Cubic Ba2CoWO6 from first principles

The starting structure is Materials Project mp-22112.

Method
VASP relaxed the atoms and the lattice in PBE+U, with PBE PAW potentials (O, Co, Ba_sv_GW, W_sv), a 520 eV cutoff, Gaussian smearing of 0.05 eV, U = 3.32 eV on Co d, U = 6.2 eV on W d and 5×5×5 k-points along the computed cell's own vectors. r2SCAN was run once at that geometry, with no U, from the same starting spins. The spins are collinear and spin–orbit coupling is left out, so no moment has an orbital part. An atom's moment is the part within a sphere round it, so the atoms' moments needn't add up to the cell's. In a test, such moments on V to Ni lay typically 0.2 to 0.4 μB from measured ordered moments. In a test, a search of spin orders like the one below ended with antiparallel spins for three in four known antiferromagnets, and with parallel ones for seven in eight ferromagnets.

Computing times, on virtual CPUs of a shared server
Method | k-points | Work | Runs | Total CPU time
PBE+U (VASP) | 5×5×5 | 1 cell of 10 atoms, relaxed | 14 | 4.4 h
r2SCAN (VASP) | 5×5×5 | 1 cell of 10 atoms, fixed geometry | 1 | 41 min
A total includes any relaxation, mostly from another method's geometry, and further runs for band edges, spin states, other properties or references, whose cells and meshes can differ.

The PBE+U formation energy is against the pure elements, each relaxed by the same method but with no U on Co or W. It includes the fitted corrections of Wang et al. (2021) that the Materials Project uses: −0.687 eV for each O, −1.638 eV for each Co and −4.438 eV for each W. In a test on known compounds, such values lay typically 0.05 eV per atom from measured enthalpies, and over 0.18 in one case of ten. It doesn't show whether the crystal is stable against other compounds.

Results
Net spin moment of the 10-atom cell: PBE+U gives 3.00 μB, r2SCAN gives 3.00 μB
Formation energy: PBE+U gives −2.624 eV/atom
Volume: PBE+U gives 13.82 Å³ per atom

In PBE+U the state given has parallel spins, and a gap at the computed k-points. Its spins started with sizes of 4 μB on Co and 0.6 μB on W. The crystal was first relaxed from a start with parallel spins, and two other patterns of signs were then tried at that geometry. The first state was taken further. The nearest other had antiparallel spins that cancel, and lay 21 meV per atom of Co above it. An order that wasn't tried may lie lower. While the symmetry was kept, the lowest of these states had partly filled d levels and no gap. So it was relaxed again with no symmetry, which lets the d orbitals fill otherwise. That lowered it by 68 meV per atom, and gave the structure and values here. The orders weren't compared again. Any distortions of under 0.02 Å were then averaged out. The crystal started in the space group I4/mmm and ended in Fm-3m. That change may belong to this one state at 0 K, and need not be seen in a sample.

Structure
The crystal is cubic (Fm-3m). Its 10-atom cell in extended XYZ format, in Å:
10
Lattice="-2.9018 2.9018 4.1039 2.9019 -2.9018 4.1038 2.9018 2.9018 -4.1039" pbc="T T T"
O 2.909 2.887 2.134
O 1.393 1.371 -0.01
O 1.393 4.404 -0.01
O 4.426 1.371 -0.01
O 1.524 1.502 4.094
O 2.909 2.887 -2.155
Co 2.909 2.887 -0.01
Ba 2.909 -0.014 2.042
Ba 0.008 2.887 2.042
W 0.008 5.789 -0.01

Spin moments in μB, in the same order of atoms:
PBE+U: 0.03 0.03 0.03 0.03 0.03 0.03 2.75 0.00 0.00 0.05
r2SCAN: 0.07 0.05 0.05 0.05 0.05 0.07 2.70 0.00 0.00 −0.03

Experiment
The measured lattice constant a is 8.106 Å at 300 K (Hanna et al., 2024; the middle of 3 reports), while PBE+U gives 8.208 Å. The measured ordered moment of Co is 2 μB at 2 K (quoted by Hanna et al., 2024; it includes the orbital moment), while PBE+U gives 2.75 μB. The measured magnetic order is antiferromagnetic at 2 K (quoted by Hanna et al., 2024). The measured saturation moment per atom is 0.21 μB at 2 K (Hanna et al., 2024; it includes the orbital moment), while PBE+U gives 0.30 μB.